Relaxed structures: Ag2CuSn

Films of Ag2CuSn with (100) faces were cut to different thicknesses. Each has the bulk's composition, and bare surfaces. Indices refer to the conventional cell of the ordered crystal (Pmmn). The in-plane lattice was held at the bulk's, and all atoms relaxed.

The (100) surface of Ag2CuSn (Pmmn), 9.4 Å film, relaxed in PBE (VASP):
16
Lattice="5.7883 0 0 0 5.2378 0 0 0 20.0865" pbc="T T F"
Sn 2.894 3.432 6.393
Ag 1.441 0.816 6.483
Ag 4.347 0.816 6.483
Cu 0 3.547 6.633
Sn 0 1.833 8.807
Cu 2.894 1.773 8.868
Ag 1.475 4.383 8.892
Ag 4.313 4.383 8.892
Ag 1.419 0.855 11.194
Ag 4.369 0.855 11.194
Cu 0 3.465 11.218
Sn 2.894 3.405 11.28
Cu 2.894 1.691 13.453
Ag 1.453 4.422 13.603
Ag 4.335 4.422 13.603
Sn 0 1.806 13.693
